Relaxed structures: Al4As3Sb

One point defect at a time was put into Al4As3Sb: As-on-Sb antisite; Sb interstitial. The perfect cell has 32 atoms. Its lattice was held, and the atoms relaxed.

A neutral As-on-Sb antisite in Al4As3Sb (Pmm2), 32-atom cell, relaxed in r2SCAN (VASP):
{"group": "Fmm2", "cell": {"a": 16.415, "b": 16.436, "c": 11.581}, "sites": [["Al", "8c", 0, 0.1254, 0.7526], ["Al", "8c", 0, 0.1334, 0.2448], ["Al", "8d", 0.1183, 0, 0.0064], ["Al", "8d", 0.1259, 0, 0.515], ["Al", "16e", 0.1243, 0.2495, 0.4968], ["Al", "16e", 0.2494, 0.1316, 0.2442], ["As", "4a", 0, 0, 0.8749], ["As", "8b", 0.25, 0.25, 0.3751], ["As", "8c", 0, 0.248, 0.8751], ["As", "16e", 0.1239, 0.1284, 0.6273], ["As", "16e", 0.1239, 0.1282, 0.1225], ["Sb", "4a", 0, 0, 0.3745], ["Sb", "8d", 0.2484, 0, 0.8747]]}

A neutral As-on-Sb antisite in Al4As3Sb (Pmm2), 32-atom cell, relaxed in PBEsol (VASP):
{"group": "Fmm2", "cell": {"a": 16.42, "b": 16.439, "c": 11.571}, "sites": [["Al", "8c", 0, 0.1253, 0.7526], ["Al", "8c", 0, 0.1333, 0.2448], ["Al", "8d", 0.1183, 0, 0.0064], ["Al", "8d", 0.1259, 0, 0.515], ["Al", "16e", 0.1244, 0.2495, 0.4968], ["Al", "16e", 0.2494, 0.1316, 0.2442], ["As", "4a", 0, 0, 0.8748], ["As", "8b", 0.25, 0.25, 0.3753], ["As", "8c", 0, 0.248, 0.8752], ["As", "16e", 0.1239, 0.1285, 0.6274], ["As", "16e", 0.124, 0.1282, 0.1225], ["Sb", "4a", 0, 0, 0.3744], ["Sb", "8d", 0.2484, 0, 0.8746]]}

A neutral Sb interstitial in Al4As3Sb (Pmm2), 32-atom cell, spin-polarized, relaxed in r2SCAN (VASP):
33
Lattice="-8.2074 0 -5.7907 8.2074 0 -5.7907 0 -8.2181 -5.7907" pbc="T T T"
As -0.821 -6.735 -13.797
As 2.299 -6.269 -12.987
Sb -2.476 -5.364 -12.484
Al -0.001 -2.028 -11.763
Al 0.252 -6.446 -11.65
Al 4.255 -6.288 -11.57
Al -4.586 -6.286 -11.388
As 0.075 -0.172 -10.27
Sb -0.051 -4.19 -10.226
Sb 4.014 -4.093 -10.143
Sb -4.251 -4.024 -10.04
Al -2.066 -8.065 -8.764
Al -1.981 -0.378 -8.836
Al 2.026 -0.029 -8.71
Al -2.094 -4.147 -8.553
Al 6.068 -3.671 -8.621
Al 1.968 -4.089 -8.518
Al -6.228 -4.135 -8.403
As 1.88 -6.229 -7.275
As -6.158 -1.986 -7.265
As -2.022 -6.18 -7.241
As -2.072 -2.137 -7.184
As 2.012 -1.988 -7.229
As 6.101 -1.709 -7.227
Al -4.152 -1.956 -5.867
Al -0.069 -6.333 -5.806
Al -0.004 -1.979 -5.826
Al 4.048 -1.895 -5.838
Sb -0.029 -4.136 -4.304
As -4.142 -0.056 -4.314
As -0.001 -0.059 -4.306
As 4.12 -0.004 -4.28
Al 2.037 -0.017 -2.93

A neutral Sb interstitial in Al4As3Sb (Pmm2), 32-atom cell, spin-polarized, relaxed in PBEsol (VASP):
33
Lattice="-8.21 0 -5.7857 8.21 0 -5.7857 0 -8.2193 -5.7857" pbc="T T T"
As -0.915 -6.523 -13.891
As 2.267 -6.288 -13
Sb -2.418 -5.294 -12.155
Al -0.015 -2.012 -11.755
Al 0.213 -6.406 -11.676
Al 4.241 -6.304 -11.583
Al -4.627 -6.316 -11.346
Sb -0.001 -4.158 -10.197
As 0.038 -0.161 -10.237
Sb 4.067 -4.143 -10.102
Sb -4.307 -4.022 -9.991
Al -2.074 -8.083 -8.764
Al -2.018 -0.288 -8.817
Al 2.001 -0.043 -8.717
Al -2.093 -4.119 -8.566
Al 6.163 -3.893 -8.567
Al 2.017 -4.095 -8.484
Al -6.291 -4.132 -8.365
As 1.896 -6.26 -7.296
As -2.025 -6.176 -7.253
As 6.126 -1.8 -7.292
As -2.072 -2.09 -7.191
As -6.156 -1.977 -7.238
As 2.038 -1.986 -7.223
Al 0.005 -1.936 -5.861
Al 4.094 -1.946 -5.857
Al -0.058 -6.346 -5.82
Al -4.136 -1.99 -5.834
Sb 0.012 -4.108 -4.384
As -4.161 -0.091 -4.289
As -0.017 -0.032 -4.334
As 4.113 -0.033 -4.322
Al 2.04 -0.039 -2.969
